Relaxed structures: Nb2CP

In Nb2CP, one C atom in 8 was replaced by B, N or O. All runs used one cell of 32 atoms, in which the atoms and the lattice relaxed.

B substituting for C in Nb2CP (P63/mmc), 1 in 8, relaxed in r2SCAN (VASP):
{"group": "P-3m1", "cell": {"a": 6.623, "c": 11.539}, "sites": [["B", "1b", 0, 0, 0.5], ["C", "1a", 0, 0, 0], ["C", "3e", 0, 0.5, 0], ["C", "3f", 0, 0.5, 0.5], ["Nb", "2d", "1/3", "2/3", 0.6003], ["Nb", "2d", "1/3", "2/3", 0.9005], ["Nb", "6i", 0.1669, 0.3338, 0.0992], ["Nb", "6i", 0.169, 0.338, 0.3982], ["P", "2d", "1/3", "2/3", 0.2489], ["P", "6i", 0.1666, 0.3332, 0.7503]]}

B substituting for C in Nb2CP (P63/mmc), 1 in 8, relaxed in PBEsol (VASP):
{"group": "P-3m1", "cell": {"a": 6.544, "c": 11.535}, "sites": [["B", "1b", 0, 0, 0.5], ["C", "1a", 0, 0, 0], ["C", "3e", 0, 0.5, 0], ["C", "3f", 0, 0.5, 0.5], ["Nb", "2d", "1/3", "2/3", 0.6002], ["Nb", "2d", "1/3", "2/3", 0.9005], ["Nb", "6i", 0.1667, 0.3335, 0.0994], ["Nb", "6i", 0.1694, 0.3388, 0.398], ["P", "2d", "1/3", "2/3", 0.2488], ["P", "6i", 0.1666, 0.3333, 0.7502]]}

N substituting for C in Nb2CP (P63/mmc), 1 in 8, relaxed in r2SCAN (VASP):
{"group": "P-3m1", "cell": {"a": 6.607, "c": 11.526}, "sites": [["C", "1a", 0, 0, 0], ["C", "3e", 0, 0.5, 0], ["C", "3f", 0, 0.5, 0.5], ["N", "1b", 0, 0, 0.5], ["Nb", "2d", "1/3", "2/3", 0.6001], ["Nb", "2d", "1/3", "2/3", 0.9008], ["Nb", "6i", 0.1662, 0.3324, 0.0996], ["Nb", "6i", 0.1675, 0.3349, 0.4018], ["P", "2d", "1/3", "2/3", 0.2514], ["P", "6i", 0.1664, 0.3327, 0.7497]]}

N substituting for C in Nb2CP (P63/mmc), 1 in 8, relaxed in PBEsol (VASP):
{"group": "P-3m1", "cell": {"a": 6.526, "c": 11.528}, "sites": [["C", "1a", 0, 0, 0], ["C", "3e", 0, 0.5, 0], ["C", "3f", 0, 0.5, 0.5], ["N", "1b", 0, 0, 0.5], ["Nb", "2d", "1/3", "2/3", 0.5998], ["Nb", "2d", "1/3", "2/3", 0.9006], ["Nb", "6i", 0.1664, 0.3328, 0.0997], ["Nb", "6i", 0.1666, 0.3332, 0.4015], ["P", "2d", "1/3", "2/3", 0.2512], ["P", "6i", 0.1665, 0.3331, 0.7498]]}

O substituting for C in Nb2CP (P63/mmc), 1 in 8, relaxed in r2SCAN (VASP):
{"group": "P-3m1", "cell": {"a": 6.619, "c": 11.521}, "sites": [["C", "1a", 0, 0, 0], ["C", "3e", 0, 0.5, 0], ["C", "3f", 0, 0.5, 0.5], ["Nb", "2d", "1/3", "2/3", 0.6024], ["Nb", "2d", "1/3", "2/3", 0.9012], ["Nb", "6i", 0.1654, 0.3307, 0.0993], ["Nb", "6i", 0.1753, 0.3506, 0.3989], ["O", "1b", 0, 0, 0.5], ["P", "2d", "1/3", "2/3", 0.2512], ["P", "6i", 0.1655, 0.3311, 0.7494]]}

O substituting for C in Nb2CP (P63/mmc), 1 in 8, relaxed in PBEsol (VASP):
{"group": "P-3m1", "cell": {"a": 6.528, "c": 11.543}, "sites": [["C", "1a", 0, 0, 0], ["C", "3e", 0, 0.5, 0], ["C", "3f", 0, 0.5, 0.5], ["Nb", "2d", "1/3", "2/3", 0.6015], ["Nb", "2d", "1/3", "2/3", 0.9007], ["Nb", "6i", 0.1659, 0.3318, 0.0995], ["Nb", "6i", 0.1726, 0.3452, 0.3994], ["O", "1b", 0, 0, 0.5], ["P", "2d", "1/3", "2/3", 0.2514], ["P", "6i", 0.1655, 0.331, 0.7497]]}
